Crystal record: HfMoN (Pmn21)

This crystal was built from HfTiN (Pmn21; itself made from Ti2N by substitution) by replacing Ti by Mo.

How was it computed?
We optimised the atoms and lattice with plane-wave PBEsol in VASP, keeping the symmetry. For comparison we relaxed it with the machine-learned potential PET-OMAD-S.

Computing times, on virtual CPUs of a shared server
Method | k-points | One run
PBEsol (VASP) | 12×7×7 | 2.9 min on 1 CPU
r2SCAN (VASP) | 12×7×7 | 5 min on 2 CPUs
PET-OMAD-S | n/a | under 1 s on 1 CPU
One run is the wall time to compute the 6-atom cell from scratch, at fixed geometry with those k-points, plus any analysis of its bands, orbitals and charges, which differs between methods.

The density of states is a broadened average over interpolated bands, and can be 20% or more from the value at the Fermi level itself.

Where are the atoms?
The crystal is orthorhombic (Pmn21). Its primitive cell in JSON:
{"lattice_angstrom": [[3.0584, 0.0, 0.0], [0.0, 5.3183, 0.0], [0.0, 0.0, 4.867]], "species": ["N", "N", "Mo", "Mo", "Hf", "Hf"], "fractional": [[0.5, 0.2393, 0.5013], [0.0, 0.7607, 0.0013], [0.0, 0.0861, 0.756], [0.5, 0.9139, 0.256], [0.5, 0.5947, 0.7427], [0.0, 0.4053, 0.2427]]}

What is known of its stability?
At 0 K, PET-OMAD-S finds no imaginary vibration in a supercell of 48 atoms.

What does the calculation predict?
Method | Formation energy (eV/atom) | Volume per atom (Å³) | Bulk modulus (GPa) | Density of states at E_F (states/eV per atom)
PBEsol | −0.973 | 13.19 | n/a | 0.53
PET-OMAD-S | −0.993 | 13.20 | 233 | n/a

It has no band gap in PBEsol, and the states at the Fermi level are mainly Mo d and Hf d.